Relaxed structures: Pt3In

Biaxial strain was applied to Pt3In in the (111) plane. Positive strain is tensile. The atoms and the rest of the lattice relaxed, so that the only stress is the imposed one.

Pt3In (Pm-3m), relaxed in r2SCAN+D3(BJ) (our DFT code):
{"group": "Pm-3m", "cell": {"a": 3.996}, "sites": [["In", "1b", 0.5, 0.5, 0.5], ["Pt", "3d", 0, 0, 0.5]]}

Pt3In (Pm-3m), -0.8% biaxial strain in the (111) plane, relaxed in r2SCAN (our DFT code):
{"group": "R-3m", "cell": {"a": 5.631, "c": 7.007}, "sites": [["In", "3b", 0, 0, 0.5], ["Pt", "9d", 0, 0.5, 0.5]]}

Pt3In (Pm-3m), -0.8% biaxial strain in the (111) plane, relaxed in LDA (GPAW):
{"group": "R-3m", "cell": {"a": 5.556, "c": 6.912}, "sites": [["In", "3b", 0, 0, 0.5], ["Pt", "9d", 0, 0.5, 0.5]]}

Pt3In (Pm-3m), -0.8% biaxial strain in the (111) plane, relaxed in r2SCAN-L (VASP):
{"group": "R-3m", "cell": {"a": 5.68, "c": 7.068}, "sites": [["In", "3b", 0, 0, 0.5], ["Pt", "9d", 0, 0.5, 0.5]]}

Pt3In (Pm-3m), -0.8% biaxial strain in the (111) plane, relaxed in r2SCAN+D3(BJ) (our DFT code):
{"group": "R-3m", "cell": {"a": 5.606, "c": 6.974}, "sites": [["In", "3b", 0, 0, 0.5], ["Pt", "9d", 0, 0.5, 0.5]]}

Pt3In (Pm-3m), -0.8% biaxial strain in the (111) plane, relaxed in HSE06 (our DFT code):
{"group": "R-3m", "cell": {"a": 5.619, "c": 6.991}, "sites": [["In", "3b", 0, 0, 0.5], ["Pt", "9d", 0, 0.5, 0.5]]}

Pt3In (Pm-3m), -0.8% biaxial strain in the (111) plane, relaxed in HISS (our DFT code):
{"group": "R-3m", "cell": {"a": 5.598, "c": 6.966}, "sites": [["In", "3b", 0, 0, 0.5], ["Pt", "9d", 0, 0.5, 0.5]]}

Pt3In (Pm-3m), +0.8% biaxial strain in the (111) plane, relaxed in r2SCAN (our DFT code):
{"group": "R-3m", "cell": {"a": 5.722, "c": 6.898}, "sites": [["In", "3b", 0, 0, 0.5], ["Pt", "9d", 0, 0.5, 0.5]]}

Pt3In (Pm-3m), +0.8% biaxial strain in the (111) plane, relaxed in LDA (GPAW):
{"group": "R-3m", "cell": {"a": 5.646, "c": 6.807}, "sites": [["In", "3b", 0, 0, 0.5], ["Pt", "9d", 0, 0.5, 0.5]]}

Pt3In (Pm-3m), +0.8% biaxial strain in the (111) plane, relaxed in r2SCAN-L (VASP):
{"group": "R-3m", "cell": {"a": 5.771, "c": 6.957}, "sites": [["In", "3b", 0, 0, 0.5], ["Pt", "9d", 0, 0.5, 0.5]]}

Pt3In (Pm-3m), +0.8% biaxial strain in the (111) plane, relaxed in r2SCAN+D3(BJ) (our DFT code):
{"group": "R-3m", "cell": {"a": 5.696, "c": 6.868}, "sites": [["In", "3b", 0, 0, 0.5], ["Pt", "9d", 0, 0.5, 0.5]]}

Pt3In (Pm-3m), +0.8% biaxial strain in the (111) plane, relaxed in HSE06 (our DFT code):
{"group": "R-3m", "cell": {"a": 5.709, "c": 6.884}, "sites": [["In", "3b", 0, 0, 0.5], ["Pt", "9d", 0, 0.5, 0.5]]}

Pt3In (Pm-3m), +0.8% biaxial strain in the (111) plane, relaxed in HISS (our DFT code):
{"group": "R-3m", "cell": {"a": 5.689, "c": 6.858}, "sites": [["In", "3b", 0, 0, 0.5], ["Pt", "9d", 0, 0.5, 0.5]]}

Pt3In (Pm-3m), +1.6% biaxial strain in the (111) plane, relaxed in r2SCAN (our DFT code):
{"group": "R-3m", "cell": {"a": 5.768, "c": 6.845}, "sites": [["In", "3b", 0, 0, 0.5], ["Pt", "9d", 0, 0.5, 0.5]]}

Pt3In (Pm-3m), +1.6% biaxial strain in the (111) plane, relaxed in LDA (GPAW):
{"group": "R-3m", "cell": {"a": 5.69, "c": 6.755}, "sites": [["In", "3b", 0, 0, 0.5], ["Pt", "9d", 0, 0.5, 0.5]]}

Pt3In (Pm-3m), +1.6% biaxial strain in the (111) plane, relaxed in r2SCAN-L (VASP):
{"group": "R-3m", "cell": {"a": 5.817, "c": 6.904}, "sites": [["In", "3b", 0, 0, 0.5], ["Pt", "9d", 0, 0.5, 0.5]]}

Pt3In (Pm-3m), +1.6% biaxial strain in the (111) plane, relaxed in r2SCAN+D3(BJ) (our DFT code):
{"group": "R-3m", "cell": {"a": 5.741, "c": 6.817}, "sites": [["In", "3b", 0, 0, 0.5], ["Pt", "9d", 0, 0.5, 0.5]]}

Pt3In (Pm-3m), +1.6% biaxial strain in the (111) plane, relaxed in HSE06 (our DFT code):
{"group": "R-3m", "cell": {"a": 5.755, "c": 6.832}, "sites": [["In", "3b", 0, 0, 0.5], ["Pt", "9d", 0, 0.5, 0.5]]}

Pt3In (Pm-3m), +1.6% biaxial strain in the (111) plane, relaxed in HISS (our DFT code):
{"group": "R-3m", "cell": {"a": 5.734, "c": 6.806}, "sites": [["In", "3b", 0, 0, 0.5], ["Pt", "9d", 0, 0.5, 0.5]]}

Pt3In (Pm-3m), +1.6% biaxial strain in the (111) plane, other dimensions held, relaxed in r2SCAN (our DFT code):
{"group": "R-3m", "cell": {"a": 5.768, "c": 6.953}, "sites": [["In", "3b", 0, 0, 0.5], ["Pt", "9d", 0, 0.5, 0.5]]}

Pt3In (Pm-3m), +1.6% biaxial strain in the (111) plane, other dimensions held, relaxed in LDA (GPAW):
{"group": "R-3m", "cell": {"a": 5.69, "c": 6.86}, "sites": [["In", "3b", 0, 0, 0.5], ["Pt", "9d", 0, 0.5, 0.5]]}

Pt3In (Pm-3m), +1.6% biaxial strain in the (111) plane, other dimensions held, relaxed in r2SCAN-L (VASP):
{"group": "R-3m", "cell": {"a": 5.817, "c": 7.012}, "sites": [["In", "3b", 0, 0, 0.5], ["Pt", "9d", 0, 0.5, 0.5]]}

Pt3In (Pm-3m), +1.6% biaxial strain in the (111) plane, other dimensions held, relaxed in r2SCAN+D3(BJ) (our DFT code):
{"group": "R-3m", "cell": {"a": 5.741, "c": 6.921}, "sites": [["In", "3b", 0, 0, 0.5], ["Pt", "9d", 0, 0.5, 0.5]]}

Pt3In (Pm-3m), +1.6% biaxial strain in the (111) plane, other dimensions held, relaxed in HSE06 (our DFT code):
{"group": "R-3m", "cell": {"a": 5.755, "c": 6.937}, "sites": [["In", "3b", 0, 0, 0.5], ["Pt", "9d", 0, 0.5, 0.5]]}

Pt3In (Pm-3m), +1.6% biaxial strain in the (111) plane, other dimensions held, relaxed in HISS (our DFT code):
{"group": "R-3m", "cell": {"a": 5.734, "c": 6.912}, "sites": [["In", "3b", 0, 0, 0.5], ["Pt", "9d", 0, 0.5, 0.5]]}
